Orthorhombic Ga3AlP2Sb2 from first principles

This crystal was built from Ga3AlAs2Sb2 (Pmm2; itself made from GaSb by substitution) by replacing As by P, then rearranging the Al and Ga atoms into a pattern of space group Fmm2.

We optimised the atoms and lattice with plane-wave PBE in VASP, keeping the symmetry. We then ran the hybrid HSE06@PBE (GPAW) on the result. For comparison we relaxed it with the machine-learned potential PET-OMat-S.

Computing times, on virtual CPUs of a shared server
Method | k-points | One run
PBE (VASP) | 4×4×4 | not given
HSE06@PBE (GPAW) | 2×2×2 | 4.7 min on 4 CPUs
PET-OMat-S | n/a | under 1 s on 1 CPU
One run is the wall time to compute the 16-atom cell from scratch, at fixed geometry with those k-points, plus any analysis of its bands, orbitals and charges, which differs between methods.

The formation energy's elemental references include orthorhombic P.

The crystal is orthorhombic (Fmm2). Its primitive cell in extended XYZ format, in Å:
16
Lattice="-4.1372 4.1379 0 -4.1372 -4.1379 0 4.1372 0 11.7579" pbc="T T T"
Al 0 0 6.071
Al 0 0 0.192
Ga -4.137 0 6.009
Ga -4.137 0 0.131
Ga -2.069 -2.069 8.664
Ga -2.069 2.069 8.664
Ga -2.069 -2.069 2.785
Ga -2.069 2.069 2.785
P 2.075 0 7.343
P -2.075 0 7.343
P -6.199 0 1.464
P -2.075 0 1.464
Sb 0 2.086 10.288
Sb 0 -2.086 10.288
Sb -4.137 -2.088 4.409
Sb -4.137 2.088 4.409

Al has 2 P at 2.43 and 2 Sb at 2.64 Å; Ga has 2 P at 2.45 to 2.46 and 2 Sb at 2.63 Å.

At 0 K, PET-OMat-S finds no imaginary vibration in a supercell of 64 atoms.

Method | Band gap (eV) | Formation energy (eV/atom) | Volume per atom (Å³) | Bulk modulus (GPa)
PBE | 0.20 | −0.242 | 25.16 | n/a
HSE06@PBE | 0.81 | n/a | n/a | n/a
PET-OMat-S | n/a | −0.238 | 25.23 | 57

The PBE gap is so narrow that the bands may be crossed or inverted.